Computed properties of TiGeSi2C2Sn2 (P3m1)

This crystal was built from GeSiCSn (P3m1; itself made from SiC by substitution) by replacing 50% of the Ge by Ti in an ordered pattern.

The geometry is from PBE (420 eV cutoff) under symmetry constraints. Values from the machine-learned potential SevenNet-l3i5 and r2SCAN follow a separate relaxation.

Computing times, on virtual CPUs of a shared Intel Xeon (Granite Rapids) server
Method | k-points | One run
PBE | 12×12×3 | 3.9 min on 2 CPUs
r2SCAN | 12×12×3 | 3.2 min on 2 CPUs
HSE06 | 7×7×2 | 7.4 min on 2 CPUs
SevenNet-l3i5 | n/a | under 1 s on 1 CPU
One run is the wall time to compute the 8-atom cell from scratch, at fixed geometry with those k-points, plus any analysis of its bands, orbitals and charges, which differs between methods.

A machine-learned potential finds that this structure, once disturbed, distorts and gains at least 169 meV per atom. The density of states is a broadened average over interpolated bands, and can be 20% or more from the value at the Fermi level itself. The formation energy's elemental references include diamond-cubic C. Bulk TiGeSi2C2Sn2 was computed with parallel spins. At its relaxed geometry under PBE, the lower of two antiparallel starts ends within 15 meV per magnetic atom, so the true order is left open.

The crystal is trigonal (P3m1). Its primitive cell in extended XYZ format, in Å:
8
Lattice="3.5584 0 0 -1.7792 3.0817 0 0 0 13.7976" pbc="T T T"
C 0 0 10.704
C 0 2.054 13.677
Si 1.779 1.027 5.998
Si 0 2.054 1.741
Ti 1.779 1.027 3.38
Ge 0 2.054 7.241
Sn 0 0 12.901
Sn 0 2.054 9.922

At 0 K, SevenNet-l3i5 finds almost no stiffness against one strain. In PBE it is unstable against its elements.

Property | PBE | SevenNet-l3i5 | r2SCAN
Formation energy (eV/atom) | 0.561 | 0.497 | 0.530
Spin moment per atom (μB) | 0.29 | n/a | 0.30
Volume per atom (Å³) | 18.91 | 19.11 | 18.66
Density of states within 0.4 eV of E_F (states/eV per atom) | 0.43 | n/a | 0.30

It has no band gap in PBE.